Relaxed structures: TaHgS2

Films of TaHgS2 with (11-20) faces were cut to different thicknesses. Each has the bulk's composition, and bare surfaces. Indices refer to the conventional cell of the ordered crystal (R-3m). The in-plane lattice was held at the bulk's, and all atoms relaxed.

TaHgS2 (R-3m), relaxed in PBEsol (VASP):
{"group": "R-3m", "cell": {"a": 3.293, "c": 26.423}, "sites": [["Hg", "3b", 0, 0, 0.5], ["S", "6c", 0, 0, 0.2743], ["Ta", "3a", 0, 0, 0]]}

The (11-20) surface of TaHgS2 (R-3m), 5.0 Å film, relaxed in PBEsol (VASP):
12
Lattice="9.0091 0.0154 0 -1.2132 5.5731 0 0 0 16.3119" pbc="T T F"
S 1.029 1.262 6.269
S 6.767 4.327 6.269
Hg 4.505 0.008 6.579
Ta -0.607 2.787 6.85
Ta 0 0 8.156
S 6.982 1.383 8.156
Hg 3.898 2.794 8.156
S 0.814 4.206 8.156
Ta -0.607 2.787 9.462
Hg 4.505 0.008 9.733
S 1.029 1.262 10.043
S 6.767 4.327 10.043

The (11-20) surface of TaHgS2 (R-3m), 6.6 Å film, relaxed in PBEsol (VASP):
16
Lattice="9.0091 0.0154 0 -1.2132 5.5731 0 0 0 17.9679" pbc="T T F"
S 0.968 1.308 6.174
S 6.827 4.281 6.174
Ta -0.607 2.787 6.929
Hg 4.505 0.008 7.236
Hg 3.898 2.794 7.21
Ta 0 0 8.114
S 7.018 1.469 8.252
S 0.778 4.119 8.252
S 1.385 1.333 9.716
S 6.411 4.256 9.716
Ta -0.607 2.787 9.853
Hg 3.898 2.794 10.732
Hg 4.505 0.008 10.758
Ta 0 0 11.039
S 7.434 1.494 11.794
S 0.362 4.094 11.794

The (11-20) surface of TaHgS2 (R-3m), 8.3 Å film, relaxed in PBEsol (VASP):
20
Lattice="9.0091 0.0154 0 -1.2132 5.5731 0 0 0 19.6238" pbc="T T F"
S 0.968 1.3 6.197
S 6.828 4.289 6.197
Hg 4.505 0.008 6.742
Hg 3.898 2.794 6.722
Ta -0.607 2.787 6.939
Ta 0 0 8.173
S 7.004 1.45 8.204
S 0.792 4.139 8.204
Hg 4.505 0.008 9.812
S 1.321 1.236 9.812
Ta -0.607 2.787 9.812
S 6.475 4.352 9.812
S 7.004 1.45 11.419
S 0.792 4.139 11.419
Ta 0 0 11.451
Ta -0.607 2.787 12.685
Hg 4.505 0.008 12.882
Hg 3.898 2.794 12.902
S 0.968 1.3 13.427
S 6.828 4.289 13.427

The (11-20) surface of TaHgS2 (R-3m), 9.9 Å film, relaxed in PBEsol (VASP):
24
Lattice="9.0091 0.0154 0 -1.2132 5.5731 0 0 0 21.2798" pbc="T T F"
S 0.896 1.28 6.186
S 6.9 4.308 6.186
Hg 4.505 0.008 7.025
Ta -0.607 2.787 6.97
Hg 3.898 2.794 6.977
Ta 0 0 8.306
S 7.021 1.459 8.266
S 0.775 4.129 8.266
S 1.371 1.296 9.776
S 6.425 4.292 9.776
Ta -0.607 2.787 9.931
Hg 4.505 0.008 10.109
Hg 3.898 2.794 11.171
Ta 0 0 11.349
S 7.031 1.506 11.504
S 0.765 4.083 11.504
S 1.382 1.343 13.014
Ta -0.607 2.787 12.973
S 6.414 4.246 13.014
Ta 0 0 14.31
Hg 4.505 0.008 14.303
Hg 3.898 2.794 14.255
S 7.507 1.522 15.094
S 0.289 4.067 15.094
